Relaxed structures: TaNb5N6

The amount of Hf in TaNb5N6 was varied, by putting it in place of one Nb atom (site 3 of 3) in cells of 24 and 12 atoms. In each cell the atoms and the lattice relaxed.

Hf substituting for Nb (site 3 of 3) in TaNb5N6 (Pmm2), 10% Hf, spin-polarized, relaxed in PBE (GPAW):
{"group": "Amm2", "cell": {"a": 8.649, "b": 5.929, "c": 10.272}, "sites": [["Hf", "2b", 0.5, 0, 0.3335], ["N", "2a", 0, 0, 0.1662], ["N", "2a", 0, 0, 0.6668], ["N", "4c", 0.3302, 0, 0.1649], ["N", "4c", 0.3337, 0, 0.6658], ["N", "4d", 0, 0.2491, 0.9169], ["N", "8f", 0.3297, 0.2488, 0.918], ["Nb", "2b", 0.5, 0, 0.8331], ["Nb", "4c", 0.1655, 0, 0.3334], ["Nb", "4c", 0.1665, 0, 0.8339], ["Nb", "8f", 0.166, 0.2493, 0.0831], ["Ta", "4e", 0.5, 0.2491, 0.583]]}

Hf substituting for Nb (site 3 of 3) in TaNb5N6 (Pmm2), 20% Hf, relaxed in PBE (GPAW):
12
Lattice="2.9713 0 0 0 0 5.1583 0 -8.6586 0" pbc="T T T"
N 1.486 -5.795 0.876
N 1.486 -2.863 0.876
N 1.486 0 0.864
Nb 0 -7.223 1.725
Ta 0 -4.329 1.724
Nb 0 -1.436 1.725
N 0 -5.826 3.421
N 0 -2.833 3.421
N 0 0 3.431
Nb 1.486 -7.227 4.294
Hf 1.486 -4.329 4.299
Nb 1.486 -1.431 4.294
